Relaxed structures: Sn3PbGe4Si4

A uniaxial stress strained Sn3PbGe4Si4 along [010]. Positive strain is tensile. Indices refer to the conventional cell of the ordered crystal (Cm). The atoms and the rest of the lattice relaxed, so that the only stress is the imposed one.

Sn3PbGe4Si4 (Cm), -1% uniaxial strain along [010], relaxed in r2SCAN (VASP):
{"group": "Cm", "cell": {"a": 13.838, "b": 4.138, "c": 11.939, "beta": 115.41}, "sites": [["Ge", "2a", 0.1661, 0.5, 0.0597], ["Ge", "2a", 0.335, 0.5, 0.034], ["Ge", "2a", 0.3362, 0.5, 0.5687], ["Ge", "2a", 0.3449, 0, 0.922], ["Pb", "2a", 0.0075, 0.5, 0.3715], ["Si", "2a", 0.1736, 0.5, 0.592], ["Si", "2a", 0.4899, 0.5, 0.2287], ["Si", "2a", 0.4948, 0.5, 0.7628], ["Si", "2a", 0.4994, 0, 0.8728], ["Sn", "2a", 0.1596, 0, 0.191], ["Sn", "2a", 0.1635, 0, 0.7151], ["Sn", "2a", 0.3295, 0, 0.4318]]}

Sn3PbGe4Si4 (Cm), -1% uniaxial strain along [010], relaxed in PBEsol (GPAW):
{"group": "Cm", "cell": {"a": 13.822, "b": 4.13, "c": 11.916, "beta": 115.4}, "sites": [["Ge", "2a", 0.1661, 0.5, 0.0599], ["Ge", "2a", 0.3349, 0.5, 0.0339], ["Ge", "2a", 0.3362, 0.5, 0.5681], ["Ge", "2a", 0.345, 0, 0.9217], ["Pb", "2a", 0.0075, 0.5, 0.372], ["Si", "2a", 0.1732, 0.5, 0.5921], ["Si", "2a", 0.4902, 0.5, 0.2293], ["Si", "2a", 0.4952, 0.5, 0.7629], ["Si", "2a", 0.4994, 0, 0.8723], ["Sn", "2a", 0.1595, 0, 0.1912], ["Sn", "2a", 0.1636, 0, 0.7155], ["Sn", "2a", 0.3292, 0, 0.4309]]}

Sn3PbGe4Si4 (Cm), -0.5% uniaxial strain along [010], relaxed in r2SCAN (VASP):
{"group": "Cm", "cell": {"a": 13.831, "b": 4.159, "c": 11.916, "beta": 115.37}, "sites": [["Ge", "2a", 0.1661, 0.5, 0.0599], ["Ge", "2a", 0.335, 0.5, 0.0339], ["Ge", "2a", 0.3362, 0.5, 0.5685], ["Ge", "2a", 0.345, 0, 0.9222], ["Pb", "2a", 0.0075, 0.5, 0.3713], ["Si", "2a", 0.1736, 0.5, 0.5923], ["Si", "2a", 0.4899, 0.5, 0.2288], ["Si", "2a", 0.4948, 0.5, 0.7629], ["Si", "2a", 0.4994, 0, 0.8726], ["Sn", "2a", 0.1596, 0, 0.1909], ["Sn", "2a", 0.1635, 0, 0.7149], ["Sn", "2a", 0.3295, 0, 0.432]]}

Sn3PbGe4Si4 (Cm), -0.5% uniaxial strain along [010], relaxed in PBEsol (GPAW):
{"group": "Cm", "cell": {"a": 13.812, "b": 4.151, "c": 11.891, "beta": 115.36}, "sites": [["Ge", "2a", 0.1661, 0.5, 0.0601], ["Ge", "2a", 0.335, 0.5, 0.0337], ["Ge", "2a", 0.3362, 0.5, 0.5679], ["Ge", "2a", 0.345, 0, 0.9219], ["Pb", "2a", 0.0075, 0.5, 0.3718], ["Si", "2a", 0.1732, 0.5, 0.5923], ["Si", "2a", 0.4902, 0.5, 0.2295], ["Si", "2a", 0.4952, 0.5, 0.763], ["Si", "2a", 0.4993, 0, 0.8722], ["Sn", "2a", 0.1595, 0, 0.191], ["Sn", "2a", 0.1636, 0, 0.7153], ["Sn", "2a", 0.3292, 0, 0.4312]]}

Sn3PbGe4Si4 (Cm), +0.5% uniaxial strain along [010], relaxed in r2SCAN (VASP):
{"group": "Cm", "cell": {"a": 13.818, "b": 4.2, "c": 11.87, "beta": 115.3}, "sites": [["Ge", "2a", 0.1661, 0.5, 0.0603], ["Ge", "2a", 0.335, 0.5, 0.0336], ["Ge", "2a", 0.3361, 0.5, 0.5682], ["Ge", "2a", 0.345, 0, 0.9224], ["Pb", "2a", 0.0075, 0.5, 0.3708], ["Si", "2a", 0.1735, 0.5, 0.5926], ["Si", "2a", 0.4899, 0.5, 0.2292], ["Si", "2a", 0.4948, 0.5, 0.7632], ["Si", "2a", 0.4994, 0, 0.8724], ["Sn", "2a", 0.1597, 0, 0.1905], ["Sn", "2a", 0.1635, 0, 0.7145], ["Sn", "2a", 0.3296, 0, 0.4325]]}

Sn3PbGe4Si4 (Cm), +0.5% uniaxial strain along [010], relaxed in PBEsol (GPAW):
{"group": "Cm", "cell": {"a": 13.795, "b": 4.193, "c": 11.84, "beta": 115.28}, "sites": [["Ge", "2a", 0.1661, 0.5, 0.0604], ["Ge", "2a", 0.335, 0.5, 0.0334], ["Ge", "2a", 0.3362, 0.5, 0.5676], ["Ge", "2a", 0.345, 0, 0.9223], ["Pb", "2a", 0.0075, 0.5, 0.3712], ["Si", "2a", 0.1731, 0.5, 0.5928], ["Si", "2a", 0.4902, 0.5, 0.23], ["Si", "2a", 0.4952, 0.5, 0.7634], ["Si", "2a", 0.4993, 0, 0.8718], ["Sn", "2a", 0.1596, 0, 0.1905], ["Sn", "2a", 0.1635, 0, 0.7149], ["Sn", "2a", 0.3292, 0, 0.4317]]}

Sn3PbGe4Si4 (Cm), +1% uniaxial strain along [010], relaxed in r2SCAN (VASP):
{"group": "Cm", "cell": {"a": 13.812, "b": 4.221, "c": 11.847, "beta": 115.26}, "sites": [["Ge", "2a", 0.1661, 0.5, 0.0605], ["Ge", "2a", 0.335, 0.5, 0.0334], ["Ge", "2a", 0.3361, 0.5, 0.568], ["Ge", "2a", 0.345, 0, 0.9225], ["Pb", "2a", 0.0074, 0.5, 0.3705], ["Si", "2a", 0.1735, 0.5, 0.5928], ["Si", "2a", 0.4899, 0.5, 0.2293], ["Si", "2a", 0.4948, 0.5, 0.7633], ["Si", "2a", 0.4994, 0, 0.8723], ["Sn", "2a", 0.1597, 0, 0.1903], ["Sn", "2a", 0.1635, 0, 0.7143], ["Sn", "2a", 0.3296, 0, 0.4327]]}

Sn3PbGe4Si4 (Cm), +1% uniaxial strain along [010], relaxed in PBEsol (GPAW):
{"group": "Cm", "cell": {"a": 13.788, "b": 4.214, "c": 11.814, "beta": 115.24}, "sites": [["Ge", "2a", 0.1661, 0.5, 0.0606], ["Ge", "2a", 0.335, 0.5, 0.0332], ["Ge", "2a", 0.3362, 0.5, 0.5674], ["Ge", "2a", 0.345, 0, 0.9225], ["Pb", "2a", 0.0075, 0.5, 0.371], ["Si", "2a", 0.1731, 0.5, 0.593], ["Si", "2a", 0.4903, 0.5, 0.2301], ["Si", "2a", 0.4952, 0.5, 0.7636], ["Si", "2a", 0.4993, 0, 0.8717], ["Sn", "2a", 0.1596, 0, 0.1903], ["Sn", "2a", 0.1635, 0, 0.7147], ["Sn", "2a", 0.3292, 0, 0.4319]]}

Sn3PbGe4Si4 (Cm), +1% uniaxial strain along [010], other dimensions held, relaxed in r2SCAN (VASP):
{"group": "Cm", "cell": {"a": 13.824, "b": 4.221, "c": 11.893, "beta": 115.33}, "sites": [["Ge", "2a", 0.1661, 0.5, 0.0605], ["Ge", "2a", 0.3351, 0.5, 0.0335], ["Ge", "2a", 0.3361, 0.5, 0.568], ["Ge", "2a", 0.3449, 0, 0.9225], ["Pb", "2a", 0.0074, 0.5, 0.3705], ["Si", "2a", 0.1735, 0.5, 0.5927], ["Si", "2a", 0.49, 0.5, 0.2293], ["Si", "2a", 0.4948, 0.5, 0.7632], ["Si", "2a", 0.4994, 0, 0.8723], ["Sn", "2a", 0.1597, 0, 0.1904], ["Sn", "2a", 0.1635, 0, 0.7143], ["Sn", "2a", 0.3296, 0, 0.4327]]}

Sn3PbGe4Si4 (Cm), +1% uniaxial strain along [010], other dimensions held, relaxed in PBEsol (GPAW):
{"group": "Cm", "cell": {"a": 13.803, "b": 4.214, "c": 11.866, "beta": 115.32}, "sites": [["Ge", "2a", 0.1661, 0.5, 0.0607], ["Ge", "2a", 0.335, 0.5, 0.0333], ["Ge", "2a", 0.3362, 0.5, 0.5675], ["Ge", "2a", 0.3449, 0, 0.9224], ["Pb", "2a", 0.0074, 0.5, 0.3709], ["Si", "2a", 0.1731, 0.5, 0.5929], ["Si", "2a", 0.4903, 0.5, 0.2301], ["Si", "2a", 0.4953, 0.5, 0.7636], ["Si", "2a", 0.4993, 0, 0.8718], ["Sn", "2a", 0.1597, 0, 0.1904], ["Sn", "2a", 0.1636, 0, 0.7146], ["Sn", "2a", 0.3293, 0, 0.432]]}
